Relaxed structures: MgZrNi

In MgZrNi, a fraction x of the Zr atoms was replaced by Hf. Every composition used one cell of 9 atoms with 3 of these sites, and the atoms and the lattice relaxed.

MgZrNi (P-62m), relaxed in r2SCAN:
{"group": "P-62m", "cell": {"a": 7.146, "c": 3.508}, "sites": [["Mg", "3f", 0, 0.7509, 0], ["Ni", "1b", 0, 0, 0.5], ["Ni", "2c", "1/3", "2/3", 0], ["Zr", "3g", 0, 0.4142, 0.5]]}

MgZrNi (P-62m), relaxed in r2SCAN+rVV10:
{"group": "P-62m", "cell": {"a": 7.123, "c": 3.5}, "sites": [["Mg", "3f", 0, 0.7508, 0], ["Ni", "1b", 0, 0, 0.5], ["Ni", "2c", "1/3", "2/3", 0], ["Zr", "3g", 0, 0.4141, 0.5]]}

MgZrNi (P-62m), relaxed in HSE06:
{"group": "P-62m", "cell": {"a": 7.147, "c": 3.497}, "sites": [["Mg", "3f", 0, 0.7521, 0], ["Ni", "1b", 0, 0, 0.5], ["Ni", "2c", "1/3", "2/3", 0], ["Zr", "3g", 0, 0.417, 0.5]]}

Mg3HfZr2Ni3 (Amm2), relaxed in PBEsol:
{"group": "Amm2", "cell": {"a": 3.467, "b": 12.198, "c": 7.127}, "sites": [["Hf", "2b", 0.5, 0, 0.5896], ["Mg", "2a", 0, 0, 0.2517], ["Mg", "4d", 0, 0.1257, 0.8746], ["Ni", "2b", 0.5, 0, 0.9983], ["Ni", "4d", 0, 0.1651, 0.502], ["Zr", "4e", 0.5, 0.2073, 0.2036]]}

Mg3HfZr2Ni3 (Amm2), relaxed in r2SCAN+rVV10:
{"group": "Amm2", "cell": {"a": 3.499, "b": 12.234, "c": 7.123}, "sites": [["Hf", "2b", 0.5, 0, 0.5874], ["Mg", "2a", 0, 0, 0.2497], ["Mg", "4d", 0, 0.1245, 0.8753], ["Ni", "2b", 0.5, 0, 0.9979], ["Ni", "4d", 0, 0.165, 0.5014], ["Zr", "4e", 0.5, 0.2079, 0.2058]]}

Mg3HfZr2Ni3 (Amm2), relaxed in HSE06:
{"group": "Amm2", "cell": {"a": 3.509, "b": 12.246, "c": 7.163}, "sites": [["Hf", "2b", 0.5, 0, 0.5849], ["Mg", "2a", 0, 0, 0.2484], ["Mg", "4d", 0, 0.124, 0.8766], ["Ni", "2b", 0.5, 0, 0.9986], ["Ni", "4d", 0, 0.1654, 0.5018], ["Zr", "4e", 0.5, 0.2098, 0.2057]]}

Mg3Hf2ZrNi3 (Amm2), relaxed in PBEsol:
{"group": "Amm2", "cell": {"a": 3.47, "b": 12.266, "c": 7.033}, "sites": [["Hf", "4e", 0.5, 0.2054, 0.793], ["Mg", "2a", 0, 0, 0.7487], ["Mg", "4d", 0, 0.1255, 0.1259], ["Ni", "2b", 0.5, 0, 0.9977], ["Ni", "4d", 0, 0.1683, 0.5011], ["Zr", "2b", 0.5, 0, 0.4136]]}

Mg3Hf2ZrNi3 (Amm2), relaxed in r2SCAN+rVV10:
{"group": "Amm2", "cell": {"a": 3.492, "b": 12.289, "c": 7.04}, "sites": [["Hf", "4e", 0.5, 0.2063, 0.7922], ["Mg", "2a", 0, 0, 0.7508], ["Mg", "4d", 0, 0.1249, 0.1247], ["Ni", "2b", 0.5, 0, 0.9981], ["Ni", "4d", 0, 0.1683, 0.5011], ["Zr", "2b", 0.5, 0, 0.4151]]}

Mg3Hf2ZrNi3 (Amm2), relaxed in HSE06:
{"group": "Amm2", "cell": {"a": 3.51, "b": 12.367, "c": 7.052}, "sites": [["Hf", "4e", 0.5, 0.2074, 0.79], ["Mg", "2a", 0, 0, 0.7524], ["Mg", "4d", 0, 0.1239, 0.1242], ["Ni", "2b", 0.5, 0, 0.9989], ["Ni", "4d", 0, 0.1679, 0.5015], ["Zr", "2b", 0.5, 0, 0.4174]]}

MgHfNi (P-62m), relaxed in PBEsol:
{"group": "P-62m", "cell": {"a": 7.036, "c": 3.468}, "sites": [["Hf", "3g", 0, 0.4124, 0.5], ["Mg", "3f", 0, 0.7489, 0], ["Ni", "1b", 0, 0, 0.5], ["Ni", "2c", "1/3", "2/3", 0]]}

MgHfNi (P-62m), relaxed in r2SCAN+rVV10:
{"group": "P-62m", "cell": {"a": 7.046, "c": 3.483}, "sites": [["Hf", "3g", 0, 0.4137, 0.5], ["Mg", "3f", 0, 0.7503, 0], ["Ni", "1b", 0, 0, 0.5], ["Ni", "2c", "1/3", "2/3", 0]]}

MgHfNi (P-62m), relaxed in HSE06:
{"group": "P-62m", "cell": {"a": 7.083, "c": 3.503}, "sites": [["Hf", "3g", 0, 0.4163, 0.5], ["Mg", "3f", 0, 0.7521, 0], ["Ni", "1b", 0, 0, 0.5], ["Ni", "2c", "1/3", "2/3", 0]]}
